Computed properties of GeVS3 (Pnma)

This crystal was built from GeTiS3 (Pnma) by replacing Ti by V.

How was it computed?
Structure relaxed by rVV10 in a DFT program. Also run on that structure: r2SCAN.

Computing times, on virtual CPUs of a shared Intel Xeon (Granite Rapids) server
Method | k-points | One run
rVV10 | 4×9×3 | 2.2 min on 6 CPUs
r2SCAN | 4×9×3 | 2.8 min on 6 CPUs
HSEsol | 2×5×2 | 10 min on 16 CPUs
One run is the wall time to compute the 20-atom cell from scratch, at fixed geometry with those k-points, plus any analysis of its bands, orbitals and charges, which differs between methods.

The density of states is a broadened average over interpolated bands, and can be 20% or more from the value at the Fermi level itself. The formation energy's elemental references include the S8 molecule. Bulk GeVS3 was computed with parallel spins. At its relaxed geometry under rVV10, the lower of two antiparallel starts ends within 15 meV per magnetic atom, so the true order is left open. The geometry comes from the rVV10 functional, which tends to make lattice constants too large, by up to about 3%.

Where are the atoms?
The crystal is orthorhombic (Pnma). Its primitive cell in fractional coordinates:
a, b, c = 8.791, 3.441, 13.254 Å; α, β, γ = 90°, 90°, 90°
S 0.0156 0.25 0.3863
S 0.5156 0.25 0.1137
S 0.9844 0.75 0.6137
S 0.4844 0.75 0.8863
S 0.7319 0.75 0.2923
S 0.2319 0.75 0.2077
S 0.2681 0.25 0.7077
S 0.7681 0.25 0.7923
S 0.683 0.25 0.5135
S 0.183 0.25 0.9865
S 0.317 0.75 0.4865
S 0.817 0.75 0.0135
V 0.857 0.75 0.4605
V 0.357 0.75 0.0395
V 0.143 0.25 0.5395
V 0.643 0.25 0.9605
Ge 0.5592 0.25 0.3434
Ge 0.0592 0.25 0.1566
Ge 0.4408 0.75 0.6566
Ge 0.9408 0.75 0.8434

What does the calculation predict?
Formation energy (eV/atom): rVV10 gives −0.734
Spin moment per atom (μB): rVV10 gives 0.20, r2SCAN gives 0.20
Volume per atom (Å³): rVV10 gives 20.05
Density of states within 0.4 eV of E_F (states/eV per atom): rVV10 gives 0.50, r2SCAN gives 0.43

It has no band gap in rVV10, and the states at the Fermi level are mainly V d and S p.